Relaxed structures: BaGe

In BaGe, every Ba atom was replaced by Ca or Sc. Each began in the structure of BaGe, and the atoms and the lattice relaxed within its symmetry.

BaGe (Cmcm), relaxed in PBE (SIESTA):
{"group": "Cmcm", "cell": {"a": 5.081, "b": 12.202, "c": 4.381}, "sites": [["Ba", "4c", 0, 0.1371, 0.75], ["Ge", "4c", 0, 0.4339, 0.75]]}

ScGe (Cmcm), relaxed in PBEsol (our DFT code):
{"group": "Cmcm", "cell": {"a": 3.977, "b": 10.002, "c": 3.734}, "sites": [["Ge", "4c", 0, 0.4103, 0.75], ["Sc", "4c", 0, 0.1365, 0.75]]}

ScGe (Cmcm), relaxed in PBE (SIESTA):
{"group": "Cmcm", "cell": {"a": 4.027, "b": 10.169, "c": 3.802}, "sites": [["Ge", "4c", 0, 0.4088, 0.75], ["Sc", "4c", 0, 0.1362, 0.75]]}
